Relaxed structures: TiS2

In a sheet of TiS2, every Ti atom was replaced by V, Zr, Nb or Hf. Each began in the structure of TiS2, and the atoms and the in-plane lattice relaxed within its symmetry.

A sheet of HfS2, held on the lattice of TiS2, relaxed in PBE (VASP):
3
Lattice="3.4117 0 0 -1.7058 2.9546 0 0 0 15.8588" pbc="T T F"
S 1.706 0.985 6.384
Hf 0 0 7.929
S 0 1.97 9.475
